Relaxed structures: LaYCo

A uniaxial stress strained LaYCo along [100]. Positive strain is tensile. Indices refer to the conventional cell of the ordered crystal (Immm). The atoms and the rest of the lattice relaxed, so that the only stress is the imposed one.

LaYCo (Immm), relaxed in r2SCAN+rVV10:
{"group": "Immm", "cell": {"a": 3.6, "b": 7.157, "c": 11.873}, "sites": [["Co", "4j", 0, 0.5, 0.3872], ["La", "4i", 0, 0, 0.2698], ["Y", "4g", 0, 0.2383, 0]]}

LaYCo (Immm), relaxed in HSE12:
{"group": "Immm", "cell": {"a": 3.588, "b": 7.267, "c": 12.05}, "sites": [["Co", "4i", 0, 0, 0.1147], ["La", "4j", 0, 0.5, 0.23], ["Y", "4h", 0, 0.2689, 0.5]]}

LaYCo (Immm), -0.8% uniaxial strain along [100], relaxed in r2SCAN:
{"group": "Immm", "cell": {"a": 3.59, "b": 7.238, "c": 11.986}, "sites": [["Co", "4j", 0, 0.5, 0.3884], ["La", "4i", 0, 0, 0.2685], ["Y", "4g", 0, 0.2375, 0]]}

LaYCo (Immm), -0.8% uniaxial strain along [100], relaxed in PBEsol:
{"group": "Immm", "cell": {"a": 3.572, "b": 6.974, "c": 11.82}, "sites": [["Co", "4j", 0, 0.5, 0.3854], ["La", "4i", 0, 0, 0.2715], ["Y", "4g", 0, 0.2394, 0]]}

LaYCo (Immm), -0.8% uniaxial strain along [100], relaxed in r2SCAN+rVV10:
{"group": "Immm", "cell": {"a": 3.571, "b": 7.159, "c": 11.92}, "sites": [["Co", "4j", 0, 0.5, 0.3867], ["La", "4i", 0, 0, 0.27], ["Y", "4g", 0, 0.2383, 0]]}

LaYCo (Immm), +0.8% uniaxial strain along [100], relaxed in r2SCAN:
{"group": "Immm", "cell": {"a": 3.648, "b": 7.231, "c": 11.899}, "sites": [["Co", "4i", 0, 0, 0.1104], ["La", "4j", 0, 0.5, 0.2318], ["Y", "4h", 0, 0.2624, 0.5]]}

LaYCo (Immm), +0.8% uniaxial strain along [100], relaxed in PBEsol:
{"group": "Immm", "cell": {"a": 3.63, "b": 6.954, "c": 11.736}, "sites": [["Co", "4j", 0, 0.5, 0.3856], ["La", "4i", 0, 0, 0.2713], ["Y", "4g", 0, 0.2391, 0]]}

LaYCo (Immm), +0.8% uniaxial strain along [100], relaxed in r2SCAN+rVV10:
{"group": "Immm", "cell": {"a": 3.629, "b": 7.155, "c": 11.826}, "sites": [["Co", "4j", 0, 0.5, 0.3878], ["La", "4i", 0, 0, 0.2697], ["Y", "4g", 0, 0.2384, 0]]}

LaYCo (Immm), +1.6% uniaxial strain along [100], relaxed in r2SCAN:
{"group": "Immm", "cell": {"a": 3.677, "b": 7.228, "c": 11.855}, "sites": [["Co", "4j", 0, 0.5, 0.3903], ["La", "4i", 0, 0, 0.2681], ["Y", "4g", 0, 0.2377, 0]]}

LaYCo (Immm), +1.6% uniaxial strain along [100], relaxed in PBEsol:
{"group": "Immm", "cell": {"a": 3.659, "b": 6.944, "c": 11.694}, "sites": [["Co", "4j", 0, 0.5, 0.3857], ["La", "4i", 0, 0, 0.2713], ["Y", "4g", 0, 0.2389, 0]]}

LaYCo (Immm), +1.6% uniaxial strain along [100], relaxed in r2SCAN+rVV10:
{"group": "Immm", "cell": {"a": 3.658, "b": 7.152, "c": 11.779}, "sites": [["Co", "4j", 0, 0.5, 0.3884], ["La", "4i", 0, 0, 0.2695], ["Y", "4g", 0, 0.2385, 0]]}

LaYCo (Immm), +1.6% uniaxial strain along [100], relaxed in HSE06:
{"group": "Immm", "cell": {"a": 3.665, "b": 7.237, "c": 11.922}, "sites": [["Co", "4j", 0, 0.5, 0.3885], ["La", "4i", 0, 0, 0.269], ["Y", "4g", 0, 0.2338, 0]]}

LaYCo (Immm), +1.6% uniaxial strain along [100], relaxed in HSE12:
{"group": "Immm", "cell": {"a": 3.646, "b": 7.257, "c": 11.965}, "sites": [["Co", "4j", 0, 0.5, 0.386], ["La", "4i", 0, 0, 0.27], ["Y", "4g", 0, 0.2308, 0]]}

LaYCo (Immm), +1.6% uniaxial strain along [100], other dimensions held, relaxed in r2SCAN:
{"group": "Immm", "cell": {"a": 3.677, "b": 7.234, "c": 11.943}, "sites": [["Co", "4j", 0, 0.5, 0.3907], ["La", "4i", 0, 0, 0.2673], ["Y", "4g", 0, 0.2374, 0]]}

LaYCo (Immm), +1.6% uniaxial strain along [100], other dimensions held, relaxed in PBEsol:
{"group": "Immm", "cell": {"a": 3.659, "b": 6.964, "c": 11.778}, "sites": [["Co", "4j", 0, 0.5, 0.3862], ["La", "4i", 0, 0, 0.2706], ["Y", "4g", 0, 0.2384, 0]]}

LaYCo (Immm), +1.6% uniaxial strain along [100], other dimensions held, relaxed in r2SCAN+rVV10:
{"group": "Immm", "cell": {"a": 3.658, "b": 7.157, "c": 11.872}, "sites": [["Co", "4j", 0, 0.5, 0.3887], ["La", "4i", 0, 0, 0.2688], ["Y", "4g", 0, 0.2381, 0]]}
